Relaxed structures: KNbO3

In KNbO3, one K atom in 6 was replaced by Cd or Cs. All runs used one cell of 30 atoms, in which the atoms and the lattice relaxed.

KNbO3 (Amm2), relaxed in GAM (VASP):
{"group": "Amm2", "cell": {"a": 3.908, "b": 5.978, "c": 6.077}, "sites": [["K", "2a", 0, 0, 0.9822], ["Nb", "2b", 0.5, 0, 0.4632], ["O", "2a", 0, 0, 0.531], ["O", "4e", 0.5, 0.2334, 0.2733]]}

Cd substituting for K in KNbO3 (Amm2), 1 in 6, relaxed in r2SCAN (our DFT code) (doubtful: the result may have an error that comes from the set-up or the analysis):
30
Lattice="-3.9805 0.0009 5.6814 -3.9805 -0.0009 -5.6814 0 -8.4777 2.8394" pbc="T T T"
O -3.98 -5.633 -2.927
K -3.98 -2.829 -2.852
O -3.98 -0.005 -2.825
Cd -3.98 -8.475 -2.407
O -6.033 -1.405 -1.484
O -1.928 -1.405 -1.484
Nb -5.996 -8.476 0.04
Nb -1.965 -8.476 0.04
K -3.98 -5.643 -0.009
Nb -5.979 -2.84 -0.013
O -3.98 -2.766 -0.028
Nb -1.982 -2.84 -0.013
K -3.98 0 -0.024
O -6.112 -1.364 1.311
O -1.848 -1.364 1.311
O -6.023 -7.069 1.353
O -1.938 -7.069 1.353
O -5.946 -4.217 1.391
O -2.015 -4.217 1.391
O -3.98 -5.705 2.829
Nb -5.981 -5.637 2.828
Nb -1.98 -5.637 2.828
K -3.98 -2.831 2.807
O -6.114 -7.116 4.153
O -1.847 -7.116 4.153
O -5.985 -4.26 4.229
O -1.976 -4.26 4.229
O -3.98 -8.476 5.529
K -3.98 -5.649 5.645
O -3.98 -2.865 5.612

Cd substituting for K in KNbO3 (Amm2), 1 in 6, relaxed in PBEsol (our DFT code) (doubtful: the result may have an error that comes from the set-up or the analysis):
30
Lattice="-3.9694 -0.0027 5.6628 -3.9694 0.0027 -5.6628 0 -8.4531 2.8354" pbc="T T T"
Cd -3.969 -0.011 -5.202
O -3.969 -5.59 -2.922
K -3.969 -2.82 -2.844
O -3.969 -0.007 -2.783
Nb -1.96 0.001 -2.796
O -6.025 -1.402 -1.474
O -1.914 -1.402 -1.474
K -3.969 -5.627 -0.012
Nb -5.963 -2.836 -0.023
Nb -1.976 -2.836 -0.023
O -3.969 -2.748 -0.026
O -6.006 -7.037 1.348
O -1.933 -7.037 1.348
O -6.102 -1.359 1.315
O -1.837 -1.359 1.315
O -5.919 -4.204 1.393
O -2.02 -4.204 1.393
K -3.969 -8.452 2.811
O -3.969 -5.694 2.832
Nb -5.966 -5.621 2.807
Nb -1.973 -5.621 2.807
K -3.969 -2.826 2.798
Nb -2.009 -0.002 2.867
O -6.113 -7.099 4.139
O -1.826 -7.099 4.139
O -5.97 -4.246 4.224
O -1.969 -4.246 4.224
O -3.969 -8.447 5.508
K -3.969 -5.637 5.624
O -3.969 -2.872 5.603

Cd substituting for K in KNbO3 (Amm2), 1 in 6, relaxed in r2SCAN+rVV10 (our DFT code) (doubtful: the result may have an error that comes from the set-up or the analysis):
30
Lattice="-3.9707 0.0004 5.6626 -3.9707 -0.0004 -5.6626 0 -8.4587 2.8307" pbc="T T T"
Cd -3.971 -0.006 -5.26
O -3.971 -5.617 -2.914
K -3.971 -2.822 -2.845
O -3.971 -0.005 -2.81
O -6.025 -1.4 -1.471
O -1.917 -1.4 -1.471
Nb -5.979 -8.457 0.033
Nb -1.962 -8.457 0.033
K -3.971 -5.632 -0.01
Nb -5.964 -2.835 -0.02
O -3.971 -2.754 -0.027
Nb -1.978 -2.835 -0.02
K -3.971 0 -0.026
O -6.097 -1.361 1.312
O -1.844 -1.361 1.312
O -6.011 -7.052 1.355
O -1.931 -7.052 1.355
O -5.928 -4.21 1.39
O -2.013 -4.21 1.39
O -3.971 -5.696 2.824
Nb -5.966 -5.626 2.813
Nb -1.976 -5.626 2.813
K -3.971 -2.824 2.796
O -6.101 -7.101 4.144
O -1.841 -7.101 4.144
O -5.971 -4.247 4.22
O -1.971 -4.247 4.22
O -3.971 -8.454 5.511
K -3.971 -5.638 5.625
O -3.971 -2.858 5.6

Cd substituting for K in KNbO3 (Amm2), 1 in 6, relaxed in HSE06 (our DFT code) (doubtful: the result may have an error that comes from the set-up or the analysis):
30
Lattice="-3.9679 0.0068 5.6651 -3.9679 -0.0068 -5.6651 0 -8.4517 2.8224" pbc="T T T"
O -3.968 -5.645 -2.914
K -3.968 -2.823 -2.847
Cd -3.968 -8.4 -2.399
O -5.995 -1.414 -1.494
O -1.941 -1.414 -1.494
Nb -5.978 -8.452 0.039
O -3.968 -8.454 -0.013
Nb -1.957 -8.452 0.039
K -3.968 -5.624 -0.012
Nb -5.962 -2.823 -0.011
O -3.968 -2.771 -0.025
Nb -1.974 -2.823 -0.011
O -6.001 -7.066 1.344
O -1.934 -7.066 1.344
O -6.085 -1.362 1.293
O -1.851 -1.362 1.293
O -5.939 -4.211 1.377
O -1.997 -4.211 1.377
O -3.968 -0.005 2.707
K -3.968 -8.449 2.804
O -3.968 -5.677 2.808
Nb -5.959 -5.607 2.82
Nb -1.977 -5.607 2.82
K -3.968 -2.82 2.795
O -6.073 -7.089 4.136
O -1.862 -7.089 4.136
O -5.966 -4.248 4.203
O -1.97 -4.248 4.203
K -3.968 -5.628 5.625
O -3.968 -2.846 5.587

Cs substituting for K in KNbO3 (Amm2), 1 in 6, relaxed in r2SCAN (our DFT code):
30
Lattice="-3.9723 0 5.8225 -3.9723 0 -5.8225 0 -8.6733 2.9113" pbc="T T T"
Cs -3.972 0 -5.813
O -3.972 -5.727 -3.01
O -3.972 -0.001 -3
K -3.972 -2.888 -2.875
Nb -5.955 0 -2.777
Nb -1.99 0 -2.777
O -5.925 -1.423 -1.576
O -2.02 -1.423 -1.576
O -3.972 -2.934 -0.128
K -3.972 -5.793 0.036
K -3.972 0 0.042
Nb -5.946 -2.923 0.139
Nb -1.998 -2.923 0.139
O -5.924 -7.251 1.335
O -2.021 -7.251 1.335
O -5.945 -4.326 1.356
O -1.999 -4.326 1.356
O -5.908 -1.526 1.374
O -2.036 -1.526 1.374
O -3.972 -5.745 2.79
O -3.972 0.001 2.792
K -3.972 -2.876 2.963
Nb -5.946 -5.75 3.05
Nb -1.999 -5.75 3.05
O -5.912 -7.146 4.286
O -2.033 -7.146 4.286
O -5.949 -4.347 4.267
O -1.996 -4.347 4.267
O -3.972 -2.942 5.731
K -3.972 -5.79 5.875

Cs substituting for K in KNbO3 (Amm2), 1 in 6, relaxed in PBEsol (our DFT code):
30
Lattice="-3.971 0.0009 5.762 -3.971 -0.0009 -5.762 0 -8.6003 2.8797" pbc="T T T"
Cs -3.971 -0.001 -5.757
O -3.971 -5.683 -2.975
O -3.971 -0.001 -2.956
K -3.971 -2.865 -2.852
Nb -5.954 0 -2.767
Nb -1.988 0 -2.767
O -5.926 -1.425 -1.548
O -2.016 -1.425 -1.548
O -3.971 -2.903 -0.117
K -3.971 -5.741 0.028
K -3.971 0 0.034
Nb -5.946 -2.892 0.116
Nb -1.996 -2.892 0.116
O -5.925 -7.177 1.333
O -2.017 -7.177 1.333
O -5.943 -4.297 1.348
O -1.998 -4.297 1.348
O -5.912 -1.494 1.368
O -2.03 -1.494 1.368
O -3.971 -5.702 2.771
O -3.971 0.001 2.771
K -3.971 -2.855 2.923
Nb -5.945 -5.708 2.997
Nb -1.997 -5.708 2.997
O -5.915 -7.106 4.249
O -2.027 -7.106 4.249
O -5.949 -4.303 4.229
O -1.993 -4.303 4.229
O -3.971 -2.914 5.676
K -3.971 -5.738 5.804

Cs substituting for K in KNbO3 (Amm2), 1 in 6, relaxed in r2SCAN+rVV10 (our DFT code):
30
Lattice="-3.9721 0 5.7756 -3.9721 0 -5.7756 0 -8.6146 2.8878" pbc="T T T"
Cs -3.972 0 -5.77
O -3.972 -5.687 -2.981
O -3.972 -0.001 -2.963
K -3.972 -2.87 -2.861
Nb -5.956 0 -2.767
Nb -1.989 0 -2.767
O -5.925 -1.425 -1.555
O -2.019 -1.425 -1.555
O -3.972 -2.91 -0.12
K -3.972 -5.751 0.026
K -3.972 0 0.033
Nb -5.946 -2.899 0.123
Nb -1.998 -2.899 0.123
O -5.924 -7.19 1.333
O -2.02 -7.19 1.333
O -5.944 -4.303 1.35
O -2.001 -4.303 1.35
O -5.909 -1.503 1.371
O -2.035 -1.503 1.371
O -3.972 -5.709 2.776
O -3.972 0.001 2.775
K -3.972 -2.859 2.93
Nb -5.946 -5.716 3.011
Nb -1.998 -5.716 3.011
O -5.949 -4.311 4.237
O -1.995 -4.311 4.237
O -5.913 -7.111 4.26
O -2.032 -7.111 4.26
O -3.972 -2.924 5.691
K -3.972 -5.749 5.818

Cs substituting for K in KNbO3 (Amm2), 1 in 6, relaxed in HSE06 (our DFT code):
30
Lattice="-3.9463 0 5.8482 -3.9463 0 -5.8482 0 -8.6959 2.9241" pbc="T T T"
Cs -3.946 0 -5.833
O -3.946 -5.745 -3.031
O -3.946 0 -3.03
K -3.946 -2.893 -2.875
Nb -5.915 0 -2.773
Nb -1.977 0 -2.773
O -5.887 -1.409 -1.594
O -2.006 -1.409 -1.594
O -3.946 -2.944 -0.136
K -3.946 -5.81 0.048
K -3.946 0 0.052
Nb -5.908 -2.935 0.158
Nb -1.985 -2.935 0.158
O -5.886 -7.287 1.331
O -2.006 -7.287 1.331
O -5.909 -4.326 1.356
O -1.984 -4.326 1.356
O -5.872 -1.548 1.367
O -2.021 -1.548 1.367
O -3.946 -5.757 2.794
O -3.946 0 2.796
K -3.946 -2.88 2.988
Nb -5.907 -5.761 3.082
Nb -1.985 -5.761 3.082
O -5.875 -7.148 4.292
O -2.018 -7.148 4.292
O -5.91 -4.37 4.28
O -1.983 -4.37 4.28
O -3.946 -2.947 5.747
K -3.946 -5.808 5.913
